Relaxed structures: InGaN2

One point defect at a time was put into InGaN2: N vacancy (next to 3 Ga and 1 In); In-on-Ga antisite. The perfect cell has 28 atoms. Its lattice was held, and the atoms relaxed.

InGaN2 (R3m), relaxed in r2SCAN (VASP):
{"group": "R3m", "cell": {"a": 3.36, "c": 16.586}, "sites": [["Ga", "3a", 0, 0, 0.999], ["In", "3a", 0, 0, 0.4995], ["N", "3a", 0, 0, 0.3685], ["N", "3a", 0, 0, 0.883]]}

A neutral N vacancy (next to 3 Ga and 1 In) in InGaN2 (R3m), 28-atom cell, relaxed in r2SCAN (VASP):
{"group": "R3", "cell": {"a": 8.889, "c": 16.586}, "sites": [["Ga", "3a", 0, 0, 0.7146], ["Ga", "9b", 0.0541, 0.7906, 0.38], ["Ga", "9b", 0.1432, 0.4342, 0.7178], ["In", "3a", 0, 0, 0.2351], ["In", "9b", 0.0487, 0.8096, 0.8804], ["In", "9b", 0.1419, 0.4275, 0.2125], ["N", "3a", 0, 0, 0.8303], ["N", "9b", 0.0419, 0.8097, 0.0115], ["N", "9b", 0.0479, 0.8108, 0.4941], ["N", "9b", 0.1407, 0.4332, 0.3446], ["N", "9b", 0.1497, 0.4368, 0.8339]]}

A neutral In-on-Ga antisite in InGaN2 (R3m), 28-atom cell, relaxed in r2SCAN (VASP):
{"group": "R3", "cell": {"a": 8.889, "c": 16.586}, "sites": [["Ga", "9b", 0.0457, 0.8114, 0.6677], ["Ga", "9b", 0.1429, 0.4329, 0.0006], ["In", "3a", 0, 0, 0.5005], ["In", "3a", 0, 0, 0], ["In", "9b", 0.0477, 0.8062, 0.1692], ["In", "9b", 0.1401, 0.4257, 0.4985], ["N", "3a", 0, 0, 0.1268], ["N", "3a", 0, 0, 0.6313], ["N", "9b", 0.0443, 0.806, 0.2994], ["N", "9b", 0.0474, 0.8099, 0.7837], ["N", "9b", 0.1278, 0.4096, 0.6285], ["N", "9b", 0.1454, 0.4288, 0.1161]]}
